Computed properties of Ca6SeS4 (C2/m)

Ca6SeS4 was modelled from Ca6S5 (C2/m) by replacing 20% of the S by Se in an ordered pattern.

Structure relaxed by HSE06 in our DFT code. Relaxed separately: r2SCAN (our DFT code) and the machine-learned potential MACE-MPA-0+D3(BJ).

Computing times, on virtual CPUs of a shared AMD EPYC server
Method | k-points | One run
HSE06 (our DFT code) | 3×3×3 | 87 s on 1 CPU
r2SCAN (our DFT code) | 5×5×4 | 99 s on 1 CPU
r2SCAN+D4 (our DFT code) | 5×5×4 | 58 s on 1 CPU
SCAN0 (VASP) | 3×3×2 | not given
MACE-MPA-0+D3(BJ) | n/a | under 1 s on 1 CPU
One run is the wall time to compute the 11-atom cell from scratch, at fixed geometry with those k-points, plus any analysis of its bands, orbitals and charges, which differs between methods. Semilocal runs correct the energies, forces and stresses of HSE06 (our DFT code) for a coarse k-mesh, and a single run's time leaves them out.

The formation energy's elemental references include the S8 molecule.

The crystal is monoclinic, C2/m (No. 12), with a = 6.998 Å, b = 12.187 Å, c = 6.997 Å, β = 109.2°. Its sites are Se 2a (0, 0, 0); S 4g (0, 0.3334, 0), 4h (0, 0.1658, 1/2); Ca 4i (0.742, 0, 0.256), 8j (0.253, 0.1701, 0.252). Ca has 4 S at 2.83 to 2.87 and 1 Se at 2.91 to 2.93 Å.

At 0 K, HSE06 finds no imaginary vibration at the zone centre. Its HSE06 energy of mixing from Ca6S5 and Ca6Se5 in the C2/m structure is +4 meV/atom.

Band gap (eV): HSE06 gives 0.92, r2SCAN gives 0.49
Formation energy (eV/atom): HSE06 gives −2.053, r2SCAN gives −2.180, MACE-MPA-0+D3(BJ) gives −2.025
Volume per atom (Å³): HSE06 gives 25.61, r2SCAN gives 25.56, MACE-MPA-0+D3(BJ) gives 24.74
Bulk modulus (GPa): MACE-MPA-0+D3(BJ) gives 49
Shear modulus (GPa): MACE-MPA-0+D3(BJ) gives 34
Debye temperature from elasticity (K): MACE-MPA-0+D3(BJ) gives 401

In HSE06 the gap is indirect. SCAN0 typically makes a semiconductor's gap 0.7 eV too wide. The hybrid SCAN0 in the program VASP disagrees on the band gap, giving 1.75 eV. PBEsol in our DFT code disagrees on the band gap, giving 0.10 eV.